Relaxed structures: PbSn2Se3

In PbSn2Se3, every Sn atom was replaced by Mg, Ge or Cd. Each began in the structure of PbSn2Se3, and the atoms and the lattice relaxed within its symmetry.

PbSn2Se3 (P21/m), unstable to distortion according to a learned potential, relaxed in PBEsol (GPAW):
{"group": "P2_1/m", "cell": {"a": 7.173, "b": 4.115, "c": 11.173, "beta": 102.2}, "sites": [["Pb", "2e", 0.0283, 0.75, 0.3313], ["Se", "2e", 0.1391, 0.25, 0.1573], ["Se", "2e", 0.2602, 0.25, 0.502], ["Se", "2e", 0.3694, 0.25, 0.8417], ["Sn", "2e", 0.251, 0.75, 0.9975], ["Sn", "2e", 0.4782, 0.75, 0.6711]]}

PbGe2Se3 (P21/m), held on the lattice of PbSn2Se3, relaxed in PBEsol (GPAW):
{"group": "P2_1/m", "cell": {"a": 7.173, "b": 4.115, "c": 11.173, "beta": 102.2}, "sites": [["Ge", "2e", 0.2576, 0.75, 0.9803], ["Ge", "2e", 0.4744, 0.75, 0.6377], ["Pb", "2e", 0.0161, 0.75, 0.2935], ["Se", "2e", 0.1277, 0.25, 0.1459], ["Se", "2e", 0.2873, 0.25, 0.5098], ["Se", "2e", 0.371, 0.25, 0.8569]]}
